Relaxed structures: In2Al2N3As

The amount of O in In2Al2N3As was varied, by putting it in place of one N atom (site 1 of 3) in cells of 32 and 16 atoms. In each cell the atoms and the lattice relaxed.

In2Al2N3As (Pm), relaxed in r2SCAN (VASP):
{"group": "Pm", "cell": {"a": 5.608, "b": 3.537, "c": 6.211, "beta": 91.45}, "sites": [["Al", "1a", 0.4848, 0, 0.6601], ["Al", "1a", 0.9723, 0, 0.3845], ["As", "1b", 0.1073, 0.5, 0.174], ["In", "1b", 0.5628, 0.5, 0.1717], ["In", "1b", 0.9825, 0.5, 0.7845], ["N", "1a", 0.1423, 0, 0.6428], ["N", "1a", 0.6401, 0, 0.3855], ["N", "1b", 0.588, 0.5, 0.7969]]}

In2Al2N3As (Pm), relaxed in PBE (CP2K):
{"group": "Pm", "cell": {"a": 5.675, "b": 3.579, "c": 6.28, "beta": 91.46}, "sites": [["Al", "1a", 0.4847, 0, 0.6595], ["Al", "1a", 0.9725, 0, 0.3851], ["As", "1b", 0.1066, 0.5, 0.1749], ["In", "1b", 0.5622, 0.5, 0.1724], ["In", "1b", 0.9818, 0.5, 0.7844], ["N", "1a", 0.1435, 0, 0.6416], ["N", "1a", 0.6416, 0, 0.3867], ["N", "1b", 0.5871, 0.5, 0.7955]]}

O substituting for N (site 1 of 3) in In2Al2N3As (Pm), 8.33% O, relaxed in r2SCAN (VASP):
32
Lattice="-5.4065 0 -6.296 5.7209 0 -6.309 -5.5637 -7.0888 0.0065" pbc="T T T"
As -4.653 -5.327 -11.486
N -1.763 -3.551 -10.192
N -1.749 0 -10.174
Al 0.113 0 -10.171
N -4.568 -3.538 -8.557
N 1.021 0 -8.555
Al -2.65 -3.549 -8.477
Al -2.648 0 -8.471
Al 2.92 0 -8.341
N -7.662 -5.3 -7.663
In -5.461 -5.313 -7.68
N -2.098 -1.789 -7.669
In 0.103 -1.776 -7.686
N -2.111 -5.306 -7.561
In 0.104 -5.309 -7.626
In -5.46 -1.78 -7.62
In -7.823 -5.245 -5.325
In -2.259 -1.844 -5.332
As -4.919 -5.344 -5.207
In -2.318 -5.329 -5.201
As -4.81 -1.762 -5.183
In 3.245 -1.76 -5.207
As 0.645 -1.744 -5.214
Al -5.621 -3.542 -3.873
N -1.92 -3.538 -3.89
Al -0.057 -3.547 -3.879
Al -0.087 0 -3.819
O -1.861 0 -3.605
N -4.725 -3.551 -2.255
Al -2.807 -3.54 -2.174
N 0.839 0 -2.235
N -2.268 -1.783 -1.259

O substituting for N (site 1 of 3) in In2Al2N3As (Pm), 8.33% O, relaxed in PBEsol (VASP):
32
Lattice="-5.4131 0 -6.2744 5.7265 0 -6.2862 -5.5698 -7.0793 0.0059" pbc="T T T"
As -4.642 -5.323 -11.452
N -1.771 -3.544 -10.162
N -1.762 0 -10.145
Al 0.105 0 -10.135
N -4.573 -3.533 -8.516
N 0.996 -3.546 -8.522
N 1.019 0 -8.515
Al -2.654 -3.545 -8.439
Al -2.657 0 -8.433
Al 2.919 0 -8.303
In -5.478 -5.306 -7.661
In 0.092 -1.773 -7.667
N -7.671 -5.296 -7.627
In 0.096 -5.301 -7.603
In -5.474 -1.778 -7.597
N -2.101 -1.784 -7.633
N -2.112 -5.298 -7.529
In -7.82 -5.237 -5.305
In -2.25 -1.842 -5.311
As -4.911 -5.336 -5.199
In -2.313 -5.322 -5.187
As -4.799 -1.756 -5.172
In 3.257 -1.757 -5.193
As 0.659 -1.743 -5.205
Al -5.627 -3.535 -3.86
N -1.927 -3.535 -3.882
Al -0.057 -3.544 -3.866
Al -0.096 0 -3.811
O -1.883 0 -3.614
Al -2.811 -3.535 -2.158
N 0.833 0 -2.221
N -2.268 -1.781 -1.249

O substituting for N (site 1 of 3) in In2Al2N3As (Pm), 8.33% O, relaxed in PBE (CP2K):
32
Lattice="-5.4716 0 -6.3659 5.7895 0 -6.3789 -5.6305 -7.1782 0.0065" pbc="T T T"
As -4.713 -5.396 -11.608
N -1.774 -3.588 -10.293
N -1.76 0 -10.274
Al 0.116 0 -10.278
N -4.615 -3.583 -8.659
N 1.041 0 -8.656
Al -2.682 -3.594 -8.573
Al -2.683 0 -8.567
Al 2.957 0 -8.443
In -5.529 -5.381 -7.766
N -2.128 -1.811 -7.756
In 0.101 -1.797 -7.773
N -7.759 -5.368 -7.75
N -2.141 -5.375 -7.657
In 0.1 -5.376 -7.714
In -5.531 -1.803 -7.707
In -7.921 -5.292 -5.383
In -2.291 -1.887 -5.39
As -4.983 -5.409 -5.258
In -2.349 -5.402 -5.254
As 0.647 -1.769 -5.264
In 3.282 -1.776 -5.261
As -4.872 -1.782 -5.236
Al -5.686 -3.584 -3.912
N -1.933 -3.59 -3.921
Al -0.055 -3.594 -3.918
Al -0.091 0 -3.86
O -1.881 0 -3.653
N -4.774 -3.595 -2.286
N 0.854 0 -2.27
Al -2.841 -3.585 -2.201
N -2.3 -1.803 -1.284

O substituting for N (site 1 of 3) in In2Al2N3As (Pm), 16.7% O, relaxed in r2SCAN (VASP):
16
Lattice="-5.5179 3.5274 0.0041 5.5179 3.5274 -0.0041 0.1532 -3.5274 -6.4181" pbc="T T T"
In -2.257 1.765 -5.396
In 3.261 1.762 -5.4
As 0.665 -1.758 -5.307
As 0.665 1.758 -5.307
N -1.932 3.527 -3.965
Al -0.05 0 -3.903
Al -0.076 3.527 -3.937
O -1.822 0 -3.672
N 0.833 0 -2.291
N 0.833 3.527 -2.318
Al -2.776 3.527 -2.222
Al 2.742 3.527 -2.127
N -2.249 1.756 -1.373
In -0.05 1.766 -1.375
N 3.269 1.772 -1.377
In -0.05 5.289 -1.375

O substituting for N (site 1 of 3) in In2Al2N3As (Pm), 16.7% O, relaxed in PBEsol (VASP):
16
Lattice="-5.5253 3.5255 0.0055 5.5253 3.5255 -0.0055 0.1551 -3.5255 -6.391" pbc="T T T"
In -2.247 1.771 -5.374
In 3.279 1.755 -5.379
As 0.686 -1.76 -5.292
As 0.686 1.76 -5.292
N -1.938 3.525 -3.953
Al -0.058 0 -3.896
Al -0.075 3.525 -3.919
O -1.843 0 -3.675
N 0.83 0 -2.276
N 0.833 3.525 -2.294
Al -2.783 3.525 -2.204
Al 2.741 3.525 -2.11
N -2.251 1.757 -1.356
In -0.058 1.764 -1.374
N 3.274 1.769 -1.362
In -0.058 5.287 -1.374

O substituting for N (site 1 of 3) in In2Al2N3As (Pm), 16.7% O, relaxed in PBE (CP2K):
16
Lattice="-5.5782 3.5793 0.0035 5.5782 3.5793 -0.0035 0.1542 -3.5793 -6.4972" pbc="T T T"
In -2.285 1.822 -5.457
In 3.293 1.757 -5.461
As 0.662 -1.787 -5.365
As 0.662 1.787 -5.365
N -1.938 3.579 -3.984
Al -0.07 3.579 -3.973
Al -0.054 0 -3.95
O -1.845 0 -3.734
N 0.845 0 -2.327
Al -2.809 3.579 -2.25
N 0.854 3.579 -2.348
Al 2.777 3.579 -2.165
N -2.278 1.78 -1.402
In -0.053 1.793 -1.396
N 3.3 1.799 -1.405
In -0.053 5.365 -1.396
